Crystal record: RbBeAs (P-6m2)

RbBeAs was built from NaBeAs (P-6m2) by replacing Na by Rb.

Structure relaxed by r2SCAN in the program VASP. Also run on that structure: the hybrid HSE06 (VASP).

Computing times, on virtual CPUs of a shared Intel Xeon server
Method | k-points | One run
r2SCAN (VASP) | 8×8×6 | not given
MS2 (GPAW) | 8×8×6 | 56 s on 2 CPUs
revPBE0 (VASP) | 5×5×3 | not given
HSE06 (VASP) | 5×5×3 | not given
One run is the wall time to compute the 3-atom cell from scratch, at fixed geometry with those k-points, plus any analysis of its bands, orbitals and charges, which differs between methods.

A mobility here is the drift mobility that phonons alone allow, with no impurities, defects or alloy disorder; a Hall mobility can be 0.6 to 2 times that. It is from the Boltzmann equation at the r2SCAN geometry, with bands fitted to a separate HSE06 run and spin–orbit coupling added. The phonons and couplings are PBEsol's, as the program for them takes no meta-GGA. The phonons are adjusted to match the speeds of sound and zone-centre vibrations of r2SCAN (VASP), and PBEsol's permittivity is lowered by a rule tuned to measured ones. In tests with r2SCAN the mobility was 0.7 to 1.2 times the highest measured one for the purest crystals (Si, Ge, GaAs and InP). Across 33 crystals this ratio was typically 1.3, as it was with PBEsol, and between 0.8 and 5 in four cases out of five. A change of under about 10% can be numerical.

Band gap (eV): r2SCAN gives 1.16, HSE06 gives 1.49
Formation energy (eV/atom): r2SCAN gives −0.492
Volume per atom (Å³): r2SCAN gives 24.44
Electron mobility at 300 K (mean over directions), in cm²/(V s): r2SCAN gives 197.4

In r2SCAN the gap is indirect; the valence edge is mainly As p and Be p; the conduction edge is mainly Rb s and As s. revPBE0 typically makes a semiconductor's gap 0.6 eV too wide. The hybrid revPBE0 in the program VASP disagrees on the band gap, giving 2.30 eV. Local-orbital WC in the program GPAW disagrees on the band gap, giving 0.48 eV.

At 0 K, r2SCAN finds no imaginary vibration at the zone centre.

The crystal is hexagonal (P-6m2). Its primitive cell in POSCAR format:
RbBeAs
1.0
3.8988 0 0
-1.9494 3.3764 0
0 0 5.5691
Be Rb As
1 1 1
Direct
0.3333 0.6667 0.5
0 0 0
0.6667 0.3333 0.5